Computed properties of Ag2ZnAsS4 (I-4)

The starting structure is a calculated one from the Alexandria database (agm004786695).

Structure relaxed by r2SCAN in the program VASP. Relaxed separately: PBEsol (VASP) and the machine-learned potential PET-MAD-S 1.6.

Computing times, on virtual CPUs of a shared Intel Xeon server
Method | k-points | One run
r2SCAN (VASP) | 10×10×10 | not given
r2SCAN (GPAW) | 10×10×10 | 7.6 min on 8 CPUs
PBEsol (VASP) | 10×10×10 | not given
HSE06 (VASP) | 8×8×8 | not given
PET-MAD-S 1.6 | n/a | under 1 s on 1 CPU
One run is the wall time to compute the 8-atom cell from scratch, at fixed geometry with those k-points, plus any analysis of its bands, orbitals and charges, which differs between methods. HSE06 (VASP) takes its exact exchange from every second k-point along each axis.

The formation energy's elemental references include the S8 molecule. The density of states is a broadened average over interpolated bands, and can be 20% or more from the value at the Fermi level itself. The k-mesh alone can make changes of about 3% in the density of states, so its trend here is hardly resolved.

data_Ag2ZnAsS4
_symmetry_space_group_name_H-M 'I-4'
_symmetry_Int_Tables_number 82
_cell_length_a 5.775
_cell_length_b 5.775
_cell_length_c 10.646
_cell_angle_alpha 90
_cell_angle_beta 90
_cell_angle_gamma 90
loop_
_atom_site_label
_atom_site_fract_x
_atom_site_fract_y
_atom_site_fract_z
S1 0.2219 0.2493 0.3756
Zn1 0 0 0.5
As1 0 0.5 0.25
Ag1 0 0 0
Ag2 0.5 0 0.25

At 0 K, PET-MAD-S 1.6 finds it unstable, with imaginary vibration in a supercell of 64 atoms (down to 55i cm⁻¹).

Property | r2SCAN | PBEsol | PET-MAD-S 1.6
Formation energy (eV/atom) | −0.259 | −0.192 | −0.295
Volume per atom (Å³) | 22.19 | 21.58 | 22.23
Bulk modulus (GPa) | n/a | n/a | 57
Density of states within 0.4 eV of E_F (states/eV per atom) | 0.30 | 0.30 | n/a

It has no band gap in r2SCAN. It has none in HSE06 either.